Computed properties of GaAl5P5N (Cm)

GaAl5P5N was derived from GaAl5P5As (Cm; itself made from AlP by substitution) by replacing As by N.

Method
PBE: plane-wave DFT (VASP), gave the structure
HSE06@PBE: hybrid DFT (GPAW), at the PBE geometry
PET-OMat-S: machine-learned potential, relaxed for itself

Computing times, on virtual CPUs of a shared server
Method | k-points | One run
PBE (VASP) | 7×4×7 | not given
HSE06@PBE (GPAW) | 4×2×4 | 5.3 min on 4 CPUs
PET-OMat-S | n/a | under 1 s on 1 CPU
One run is the wall time to compute the 12-atom cell from scratch, at fixed geometry with those k-points, plus any analysis of its bands, orbitals and charges, which differs between methods.

The formation energy's elemental references include orthorhombic P.

Structure
The crystal is monoclinic (Cm). Its primitive cell in extended XYZ format, in Å:
12
Lattice="0 3.7605 0 -1.7466 0 7.3795 8.1618 -1.8802 -0.0318" pbc="T T T"
Al -1.663 0 7.363
Al 3.931 0 4.822
Al 2.249 1.88 2.752
Al 7.205 1.88 3.676
Al 5.187 0 1.187
P 5.115 0 6.929
P 0.1 0 5.782
P 0.888 0 2.242
P 5.839 0 3.416
P 3.846 1.88 0.913
Ga 1.484 1.88 5.972
N 2.999 1.88 4.566

Ga has 1 N at 2.07 and 3 P at 2.34 to 2.40 Å.

Properties
Property | Method and value
Band gap (eV) | PBE gives 0.84, HSE06@PBE gives 1.61
Formation energy (eV/atom) | PBE gives −0.566, PET-OMat-S gives −0.575
Volume per atom (Å³) | PBE gives 18.86, PET-OMat-S gives 18.86
Bulk modulus (GPa) | PET-OMat-S gives 87
Harmonic-mean electron mass (m_e) | PBE gives 0.248

In PBE the gap is direct; the valence edge is mainly P p.

Stability
At 0 K, PET-OMat-S finds no imaginary vibration in a supercell of 24 atoms.